Computed properties of CaCuSe2 (P4/mmm)

This crystal was built from CaCuO2 (P4/mmm) by replacing O by Se.

Method
We optimised the atoms and lattice with plane-wave PBE in Quantum ESPRESSO, keeping the symmetry. For comparison we relaxed it with the machine-learned potential MACE-MPA-0.

Computing times, on virtual CPUs of a shared server
Method | k-points | One run
PBE (Quantum ESPRESSO) | 9×9×10 | 1.7 min on 2 CPUs
MS2 (GPAW) | 9×9×10 | not given
MACE-MPA-0 | n/a | under 1 s on 1 CPU
One run is the wall time to compute the 4-atom cell from scratch, at fixed geometry with those k-points, plus any analysis of its bands, orbitals and charges, which differs between methods.

A machine-learned potential finds that this structure, once disturbed, distorts and gains at least 10 meV per atom. The plasma energy is the unscreened one, from the bands' slopes on the Fermi surface, which was sampled on a fine grid of its own, and not on the k-mesh. It is not the plasmon's energy, which is shifted by transitions between bands. Among metals that have been measured, Drude fits to optical data mostly come within 10% of such values for simple and noble metals. They are up to about 40% lower for transition metals and their compounds, and lower still for strongly correlated ones. The mean over directions is a root mean square, and can be far from the value in any one direction: here the values in the basal plane and along c differ by a factor of up to 9.0. In so anisotropic a metal, the value for the direction that conducts least is rough, and can be off twofold or more. The product ρλ of resistivity and mean free path follows from the Fermi surface alone, which was sampled on a fine grid of its own, and not on the k-mesh. It assumes one mean free path λ for all electrons, and gives neither ρ nor λ by itself. The smaller it is, the less resistivity a thin film's or wire's surfaces add. As a guide to real films it is rough: among metals that have been measured, fits to resistivity against thickness match it for some, and are larger for most, at times tenfold. The mean over directions is a harmonic one, and can be far from the value in any one direction: here the values in the basal plane and along c differ more than tenfold.

Structure
The crystal is tetragonal (P4/mmm). Its primitive cell in fractional coordinates:
a, b, c = 4.866, 4.866, 3.95 Å; α, β, γ = 90°, 90°, 90°
Se 0.5 0 0
Se 0 0.5 0
Ca 0.5 0.5 0.5
Cu 0 0 0

Properties
Formation energy (eV/atom): PBE gives −0.896, MACE-MPA-0 gives −0.919
Volume per atom (Å³): PBE gives 23.38, MACE-MPA-0 gives 23.42
Drude plasma energy (mean over directions), in eV: PBE gives 4.48
Resistivity times mean free path, ρλ (mean over directions), in 10⁻¹⁶ Ω m²: PBE gives 20.6

It has no band gap in PBE, and the states at the Fermi level are mainly Se p.

Stability
At 0 K, PBE in the program VASP finds it unstable, with imaginary vibration at the zone centre (down to 37i cm⁻¹).